Relaxed structures: WSiC2

Biaxial strain was applied to WSiC2 in the (0001) plane. Positive strain is tensile. Indices refer to the conventional cell of the ordered crystal (P3m1). The atoms and the rest of the lattice relaxed, so that the only stress is the imposed one.

WSiC2 (P3m1), relaxed in PBE (VASP):
{"group": "P3m1", "cell": {"a": 3.104, "c": 11.169}, "sites": [["C", "1a", 0, 0, 0.2532], ["C", "1b", "1/3", "2/3", 0.7566], ["C", "1c", "2/3", "1/3", 0.0301], ["C", "1c", "2/3", "1/3", 0.4806], ["Si", "1a", 0, 0, 0.4262], ["Si", "1c", "2/3", "1/3", 0.1995], ["W", "1b", "1/3", "2/3", 0.9352], ["W", "1c", "2/3", "1/3", 0.6706]]}

WSiC2 (P3m1), -1% biaxial strain in the (0001) plane, relaxed in PBE (VASP):
{"group": "P3m1", "cell": {"a": 3.073, "c": 11.227}, "sites": [["C", "1a", 0, 0, 0.2536], ["C", "1b", "1/3", "2/3", 0.7571], ["C", "1c", "2/3", "1/3", 0.0313], ["C", "1c", "2/3", "1/3", 0.4804], ["Si", "1a", 0, 0, 0.4256], ["Si", "1c", "2/3", "1/3", 0.1996], ["W", "1b", "1/3", "2/3", 0.9351], ["W", "1c", "2/3", "1/3", 0.6693]]}

WSiC2 (P3m1), -2% biaxial strain in the (0001) plane, relaxed in PBE (VASP):
{"group": "P3m1", "cell": {"a": 3.042, "c": 11.283}, "sites": [["C", "1a", 0, 0, 0.254], ["C", "1b", "1/3", "2/3", 0.7577], ["C", "1c", "2/3", "1/3", 0.0323], ["C", "1c", "2/3", "1/3", 0.4803], ["Si", "1a", 0, 0, 0.425], ["Si", "1c", "2/3", "1/3", 0.1995], ["W", "1b", "1/3", "2/3", 0.935], ["W", "1c", "2/3", "1/3", 0.6682]]}

WSiC2 (P3m1), -3% biaxial strain in the (0001) plane, relaxed in PBE (VASP):
{"group": "P3m1", "cell": {"a": 3.011, "c": 11.341}, "sites": [["C", "1a", 0, 0, 0.2545], ["C", "1b", "1/3", "2/3", 0.7584], ["C", "1c", "2/3", "1/3", 0.0334], ["C", "1c", "2/3", "1/3", 0.4802], ["Si", "1a", 0, 0, 0.4243], ["Si", "1c", "2/3", "1/3", 0.1994], ["W", "1b", "1/3", "2/3", 0.9348], ["W", "1c", "2/3", "1/3", 0.667]]}

WSiC2 (P3m1), -3% biaxial strain in the (0001) plane, other dimensions held, relaxed in PBE (VASP):
{"group": "P3m1", "cell": {"a": 3.011, "c": 11.169}, "sites": [["C", "1a", 0, 0, 0.2544], ["C", "1b", "1/3", "2/3", 0.7578], ["C", "1c", "2/3", "1/3", 0.0334], ["C", "1c", "2/3", "1/3", 0.4796], ["Si", "1a", 0, 0, 0.4246], ["Si", "1c", "2/3", "1/3", 0.2], ["W", "1b", "1/3", "2/3", 0.9351], ["W", "1c", "2/3", "1/3", 0.6672]]}
